Crystal record: Hf7C2N5 (I4/mmm)

The starting structure is that of HfN (Fm-3m), with 2/7 of the N replaced by C in one ordered arrangement.

The geometry is from r2SCAN (our DFT code, 500 eV cutoff) under symmetry constraints. Values from PBEsol (our DFT code) and the machine-learned potential PET-OMat-S follow a separate relaxation.

Computing times, on virtual CPUs of a shared Intel Xeon server
Method | k-points | One run
r2SCAN (our DFT code) | 9×9×9 | 2.4 min on 2 CPUs
r2SCAN (VASP) | 9×9×9 | not given
PBEsol (our DFT code) | 9×9×9 | 1.9 min on 2 CPUs
rMS-RPBEl (VASP) | 9×9×9 | not given
r2SCAN+SOC (our DFT code) | 9×9×9 | 2.2 min on 6 CPUs
HSEsol (our DFT code) | 9×9×9 | 1.8 min on 16 CPUs
HSE06 (our DFT code) | 9×9×9 | 1.9 min on 16 CPUs
PET-OMat-S | n/a | under 1 s on 1 CPU
One run is the wall time to compute the 14-atom cell from scratch, at fixed geometry with those k-points, plus any analysis of its bands, orbitals and charges, which differs between methods.

The formation energy's elemental references include diamond-cubic C. The density of states is a broadened average over interpolated bands, and can be 20% or more from the value at the Fermi level itself.

The crystal is tetragonal (I4/mmm). Its primitive cell in POSCAR format:
Hf7C2N5
1.0
0 -3.2231 0
-3.2231 0 0
1.6115 -1.6115 -15.9767
C N Hf
2 5 7
Direct
0.357 0.643 0.2861
0.643 0.357 0.7139
0.5 0.5 0
0.9302 0.0698 0.1396
0.7847 0.2153 0.4307
0.2153 0.7847 0.5693
0.0698 0.9302 0.8604
0.5726 0.4274 0.8549
0 0 0
0.4274 0.5726 0.1451
0.858 0.142 0.2841
0.2873 0.7127 0.4254
0.7127 0.2873 0.5746
0.142 0.858 0.7159

Property | r2SCAN | PBEsol | PET-OMat-S
Formation energy (eV/atom) | −1.718 | −1.667 | −1.619
Bulk modulus (GPa) | n/a | 273 | 251
Density of states within 0.4 eV of E_F (states/eV per atom) | 0.24 | 0.25 | n/a
Shear modulus (GPa) | n/a | 185 | 157

At 0 K, PBEsol finds no imaginary vibration at the zone centre.